Relaxed structures: LiSrP

In LiSrP, one Sr atom in 8 was replaced by La, Lu or Bi. All runs used one cell of 24 atoms, in which the atoms and the lattice relaxed.

LiSrP (P-6m2), relaxed in r2SCAN+rVV10:
{"group": "P-6m2", "cell": {"a": 4.27, "c": 4.231}, "sites": [["Li", "1a", 0, 0, 0], ["P", "1c", "1/3", "2/3", 0], ["Sr", "1f", "2/3", "1/3", 0.5]]}

LiSrP (P-6m2), relaxed in r2SCANh:
{"group": "P-6m2", "cell": {"a": 4.279, "c": 4.246}, "sites": [["Li", "1a", 0, 0, 0], ["P", "1e", "2/3", "1/3", 0], ["Sr", "1d", "1/3", "2/3", 0.5]]}

La substituting for Sr in LiSrP (P-6m2), 1 in 8, spin-polarized, relaxed in r2SCAN:
{"group": "P-6m2", "cell": {"a": 8.548, "c": 8.476}, "sites": [["La", "1b", 0, 0, 0.5], ["Li", "2h", "1/3", "2/3", 0.255], ["Li", "6n", 0.3359, 0.1679, 0.2518], ["P", "2i", "2/3", "1/3", 0.2458], ["P", "6n", 0.1642, 0.3284, 0.2552], ["Sr", "1a", 0, 0, 0], ["Sr", "3j", 0.5013, 0.0026, 0], ["Sr", "3k", 0.5028, 0.0055, 0.5]]}

La substituting for Sr in LiSrP (P-6m2), 1 in 8, spin-polarized, relaxed in PBEsol:
{"group": "P-6m2", "cell": {"a": 8.467, "c": 8.351}, "sites": [["La", "1e", "2/3", "1/3", 0], ["Li", "2g", 0, 0, 0.2444], ["Li", "6n", 0.0024, 0.5012, 0.2501], ["P", "2h", "1/3", "2/3", 0.254], ["P", "6n", 0.3391, 0.1696, 0.2429], ["Sr", "1f", "2/3", "1/3", 0.5], ["Sr", "3j", 0.169, 0.3379, 0], ["Sr", "3k", 0.1669, 0.3338, 0.5]]}

La substituting for Sr in LiSrP (P-6m2), 1 in 8, spin-polarized, relaxed in r2SCAN+rVV10:
{"group": "P-6m2", "cell": {"a": 8.521, "c": 8.439}, "sites": [["La", "1b", 0, 0, 0.5], ["Li", "2h", "1/3", "2/3", 0.2548], ["Li", "6n", 0.3359, 0.168, 0.2515], ["P", "2i", "2/3", "1/3", 0.2459], ["P", "6n", 0.1642, 0.3285, 0.2551], ["Sr", "1a", 0, 0, 0], ["Sr", "3j", 0.5011, 0.0022, 0], ["Sr", "3k", 0.5027, 0.0055, 0.5]]}

Lu substituting for Sr in LiSrP (P-6m2), 1 in 8, spin-polarized, relaxed in r2SCAN:
{"group": "P-6m2", "cell": {"a": 8.493, "c": 8.378}, "sites": [["Li", "2g", 0, 0, 0.243], ["Li", "6n", 0.0007, 0.5004, 0.2547], ["Lu", "1f", "2/3", "1/3", 0.5], ["P", "2h", "1/3", "2/3", 0.2462], ["P", "6n", 0.348, 0.174, 0.2669], ["Sr", "1e", "2/3", "1/3", 0], ["Sr", "3j", 0.1648, 0.3296, 0], ["Sr", "3k", 0.1675, 0.3351, 0.5]]}

Lu substituting for Sr in LiSrP (P-6m2), 1 in 8, spin-polarized, relaxed in PBEsol (doubtful):
{"group": "P-6m2", "cell": {"a": 8.412, "c": 8.259}, "sites": [["Li", "2g", 0, 0, 0.2578], ["Li", "6n", 0.5, 0.0001, 0.2553], ["Lu", "1f", "2/3", "1/3", 0.5], ["P", "2h", "1/3", "2/3", 0.2456], ["P", "6n", 0.3446, 0.1723, 0.2644], ["Sr", "1e", "2/3", "1/3", 0], ["Sr", "3j", 0.1679, 0.3358, 0], ["Sr", "3k", 0.1697, 0.3393, 0.5]]}

Lu substituting for Sr in LiSrP (P-6m2), 1 in 8, spin-polarized, relaxed in r2SCAN+rVV10:
{"group": "P-6m2", "cell": {"a": 8.466, "c": 8.341}, "sites": [["Li", "2i", "2/3", "1/3", 0.2564], ["Li", "6n", 0.1663, 0.3326, 0.2456], ["Lu", "1c", "1/3", "2/3", 0], ["P", "2g", 0, 0, 0.2539], ["P", "6n", 0.0144, 0.5072, 0.2335], ["Sr", "1d", "1/3", "2/3", 0.5], ["Sr", "3j", 0.3313, 0.1657, 0], ["Sr", "3k", 0.337, 0.1685, 0.5]]}

Lu substituting for Sr in LiSrP (P-6m2), 1 in 8, spin-polarized, relaxed in r2SCANh:
{"group": "P-6m2", "cell": {"a": 8.488, "c": 8.372}, "sites": [["Li", "2g", 0, 0, 0.2408], ["Li", "6n", 0.0009, 0.5005, 0.2542], ["Lu", "1f", "2/3", "1/3", 0.5], ["P", "2h", "1/3", "2/3", 0.2459], ["P", "6n", 0.3486, 0.1743, 0.2674], ["Sr", "1e", "2/3", "1/3", 0], ["Sr", "3j", 0.1641, 0.3281, 0], ["Sr", "3k", 0.1673, 0.3347, 0.5]]}

Bi substituting for Sr in LiSrP (P-6m2), 1 in 8, relaxed in r2SCAN (doubtful: the result may have an error that comes from the set-up or the analysis):
24
Lattice="0 0 -8.4745 -4.4 -7.4068 0 -8.6158 -0.1064 0" pbc="T T T"
Li -10.79 -3.792 -8.426
P -8.622 -2.539 -8.436
Li -4.478 -7.281 -8.322
Li -6.444 -3.881 -8.321
Sr -8.69 -5.016 -6.358
Bi -3.907 -4.664 -6.358
Sr -6.508 -1.316 -6.358
Sr -2.182 -1.249 -6.358
Li -4.478 -7.281 -4.394
Li -6.444 -3.881 -4.395
Li -10.79 -3.792 -4.29
P -8.622 -2.539 -4.28
P -10.897 -6.249 -4.217
P -4.356 -2.549 -4.221
Li -4.371 -0.085 -4.202
P -6.684 -6.288 -4.11
Sr -8.67 -4.958 -2.121
Sr -4.419 -4.982 -2.121
Sr -6.62 -1.382 -2.121
Sr -2.122 -1.266 -2.121
P -6.684 -6.288 -0.131
P -10.897 -6.249 -0.025
P -4.356 -2.549 -0.02
Li -4.371 -0.085 -0.04

Bi substituting for Sr in LiSrP (P-6m2), 1 in 8, relaxed in PBEsol:
24
Lattice="0 0 -8.3498 -4.3484 -7.336 0 -8.5274 -0.0978 0" pbc="T T T"
Li -10.678 -3.747 -8.3
P -8.531 -2.508 -8.306
Li -4.419 -7.221 -8.194
Li -6.378 -3.828 -8.194
Sr -8.597 -4.968 -6.265
Bi -3.9 -4.659 -6.265
Sr -6.43 -1.295 -6.265
Sr -2.167 -1.237 -6.265
Li -4.419 -7.221 -4.335
Li -6.378 -3.828 -4.335
P -10.778 -6.179 -4.156
Li -10.678 -3.747 -4.229
P -8.531 -2.508 -4.223
P -4.307 -2.521 -4.156
Li -4.324 -0.079 -4.132
P -6.6 -6.218 -4.045
Sr -8.581 -4.895 -2.09
Sr -4.371 -4.932 -2.09
Sr -6.547 -1.362 -2.09
Sr -2.096 -1.26 -2.09
P -6.6 -6.218 -0.134
P -10.778 -6.179 -0.023
P -4.307 -2.521 -0.023
Li -4.324 -0.079 -0.048

Bi substituting for Sr in LiSrP (P-6m2), 1 in 8, relaxed in r2SCAN+rVV10 (doubtful: the result may have an error that comes from the set-up or the analysis):
24
Lattice="0 0 -8.4372 -4.3794 -7.3819 0 -8.5826 -0.1017 0" pbc="T T T"
Li -10.749 -3.775 -8.388
P -8.589 -2.527 -8.399
Li -4.455 -7.261 -8.284
Li -6.419 -3.86 -8.284
Sr -8.653 -4.997 -6.33
Bi -3.896 -4.667 -6.33
Sr -6.48 -1.309 -6.33
Sr -2.177 -1.245 -6.33
Li -4.455 -7.261 -4.376
Li -6.419 -3.86 -4.376
Li -10.749 -3.775 -4.273
P -8.589 -2.527 -4.261
P -10.85 -6.224 -4.2
P -4.338 -2.536 -4.2
Li -4.352 -0.081 -4.183
P -6.65 -6.262 -4.095
Sr -4.404 -4.965 -2.112
Sr -8.639 -4.934 -2.112
Sr -6.589 -1.373 -2.112
Sr -2.115 -1.265 -2.112
P -6.65 -6.262 -0.128
P -10.85 -6.224 -0.024
P -4.338 -2.536 -0.023
Li -4.352 -0.081 -0.04

Bi substituting for Sr in LiSrP (P-6m2), 1 in 8, relaxed in HSE06 (doubtful: the result may have an error that comes from the set-up or the analysis):
24
Lattice="0 0 -8.4497 -4.3916 -7.3864 0 -8.5932 -0.1097 0" pbc="T T T"
Li -10.757 -3.78 -8.406
P -8.6 -2.534 -8.414
Li -4.47 -7.268 -8.303
Li -6.434 -3.868 -8.303
Sr -8.661 -5.003 -6.339
Bi -3.898 -4.664 -6.339
Sr -6.493 -1.317 -6.339
Sr -2.174 -1.241 -6.339
Li -4.47 -7.268 -4.376
Li -6.434 -3.868 -4.376
Li -10.757 -3.78 -4.273
P -8.6 -2.534 -4.265
P -10.88 -6.227 -4.216
P -4.345 -2.553 -4.218
Li -4.361 -0.087 -4.191
P -6.668 -6.27 -4.11
Sr -4.41 -4.967 -2.115
Sr -8.647 -4.948 -2.115
Sr -6.601 -1.38 -2.115
Sr -2.119 -1.259 -2.115
P -6.668 -6.27 -0.12
P -10.88 -6.227 -0.014
P -4.345 -2.553 -0.012
Li -4.361 -0.087 -0.038
